Computed properties of VWAuPt (Pmmm)

VWAuPt was built from VWRhPt (Pmmm) by replacing Rh by Au.

Method
r2SCAN: meta-GGA DFT (our DFT code), gave the structure
HSE06: hybrid DFT (our DFT code), relaxed for itself

Computing times, on virtual CPUs of a shared AMD EPYC server
Method | k-points | One run
r2SCAN (our DFT code) | 10×10×10 | 57 s on 1 CPU
revTPSS (VASP) | 10×10×10 | not given
HSE06 (our DFT code) | 8×8×8 | 34 s on 4 CPUs
HSE12s (our DFT code) | 8×8×8 | 44 s on 4 CPUs
PBEsol+DMFT (w2dynamics) | 12×12×12 | not given
One run is the wall time to compute the 4-atom cell from scratch, at fixed geometry with those k-points, plus any analysis of its bands, orbitals and charges, which differs between methods. DMFT's k-points and times are for primitive cells, which can have fewer atoms, and one run covers its bands and all the iterations of its loop.

A machine-learned potential finds that this structure, once disturbed, distorts and gains at least 20 meV per atom. The plasma energy is the unscreened one, from the bands' slopes on the Fermi surface, which was sampled on a fine grid of its own, and not on the k-mesh. It is not the plasmon's energy, which is shifted by transitions between bands. Among metals that have been measured, Drude fits to optical data mostly come within 10% of such values for simple and noble metals. They are up to about 40% lower for transition metals and their compounds, and lower still for strongly correlated ones. The mean over directions is a root mean square. Spin-orbit coupling can matter with Au, Pt and W: in tests on metals with 5d elements, it lowered the plasma energy by 5% typically and 17% at most. The product ρλ of resistivity and mean free path follows from the Fermi surface alone, which was sampled on a fine grid of its own, and not on the k-mesh. It assumes one mean free path λ for all electrons, and gives neither ρ nor λ by itself. The smaller it is, the less resistivity a thin film's or wire's surfaces add. As a guide to real films it is rough: among metals that have been measured, fits to resistivity against thickness match it for some, and are larger for most, at times tenfold. The mean over directions is a harmonic one. Spin-orbit coupling can matter with Au, Pt and W: in tests on W and Pt, it raised ρλ by 10 to 25%. HSE06 tends to make a metal's bands too wide and its moments too large, so a GGA is often nearer to measurement.

Structure
data_VWAuPt
_symmetry_space_group_name_H-M 'Pmmm'
_symmetry_Int_Tables_number 47
_cell_length_a 3.775
_cell_length_b 3.85
_cell_length_c 4.163
_cell_angle_alpha 90
_cell_angle_beta 90
_cell_angle_gamma 90
loop_
_atom_site_label
_atom_site_fract_x
_atom_site_fract_y
_atom_site_fract_z
V1 0 0 0
Au1 0.5 0 0.5
W1 0.5 0.5 0
Pt1 0 0.5 0.5

Properties
Property | r2SCAN | HSE06
Formation energy (eV/atom) | −0.010 | 0.006
Volume per atom (Å³) | 15.13 | 15.00
Drude plasma energy (mean over directions), in eV | 5.07 | n/a
Resistivity times mean free path, ρλ (mean over directions), in 10⁻¹⁶ Ω m² | 8.70 | n/a

It has no band gap in r2SCAN, and the states at the Fermi level are mainly V d and W d. It has none in HSE06 or HSE12s either. Dynamical mean-field theory (PBEsol+DMFT in w2dynamics; U = 4.9 eV and J = 0.64 eV on V d) describes the paramagnet at 600 K. Such results depend on U and J. The paramagnet is a Fermi liquid. It has a mass enhancement of 1.2 and no large unscreened d moment.

Stability
At 0 K, r2SCAN finds no imaginary vibration at the zone centre, though the machine-learned potential PET-OMat-S finds it unstable, with imaginary vibration in a supercell of 32 atoms (down to 50i cm⁻¹).